Computed properties of ScAgIn2 (Fm-3m)

ScAgIn2 was derived from ScAgZn2 (Fm-3m) by replacing Zn by In.

The geometry is from r2SCAN (our DFT code, 500 eV cutoff) under symmetry constraints. Single-point runs followed with RPA@r2SCAN (VASP). Values from the hybrid HSE06 (our DFT code) and PBEsol (Quantum ESPRESSO) follow a separate relaxation.

Computing times, on virtual CPUs of a shared AMD EPYC server
Method | k-points | One run
r2SCAN (our DFT code) | 11×11×11 | 23 s on 1 CPU
r2SCAN (VASP) | 11×11×11 | not given
PBEsol (Quantum ESPRESSO) | 11×11×11 | not given
r2SCAN-L (VASP) | 11×11×11 | not given
rSCAN (VASP) | 11×11×11 | not given
HSE06 (our DFT code) | 10×10×10 | 24 s on 8 CPUs
HSE03 (our DFT code) | 10×10×10 | 25 s on 8 CPUs
RPA@r2SCAN (VASP) | n/a | not given
One run is the wall time to compute the 4-atom cell from scratch, at fixed geometry with those k-points, plus any analysis of its bands, orbitals and charges, which differs between methods. The RPA's time for a cell covers about twenty starts of its program, on the primitive cell and several k-meshes, which count as one run.

The RPA's numerical error is about 5 meV per atom in a crystal with a clear gap and 15 in one without, or at times three times that, so it doesn't resolve smaller differences.

The crystal is cubic (Fm-3m). Its primitive cell in extended XYZ format, in Å:
4
Lattice="0 3.4852 3.4852 3.4852 0 3.4852 3.4852 3.4852 0" pbc="T T T"
Sc 0 0 0
In 1.743 1.743 1.743
In 5.228 5.228 5.228
Ag 3.485 3.485 3.485

Property | Method and value
Formation energy (eV/atom) | r2SCAN gives −0.239, HSE06 gives −0.229, PBEsol gives −0.248, RPA@r2SCAN gives −0.182
Volume per atom (Å³) | r2SCAN gives 21.17, HSE06 gives 21.43, PBEsol gives 20.45
Bulk modulus (GPa) | HSE06 gives 66
Shear modulus (GPa) | HSE06 gives 19
Debye temperature from elasticity (K) | HSE06 gives 194
Highest TO phonon at Γ (cm⁻¹) | r2SCAN gives 189, HSE06 gives 188, PBEsol gives 193

It has no band gap in r2SCAN. It has none in HSE06 or HSE03 either. The machine-learned potential SevenNet-l3i5 disagrees on the highest TO phonon at Γ, giving 135 cm⁻¹.

At 0 K, r2SCAN finds no imaginary vibration at the zone centre, though the machine-learned potential SevenNet-l3i5 finds it unstable against strain.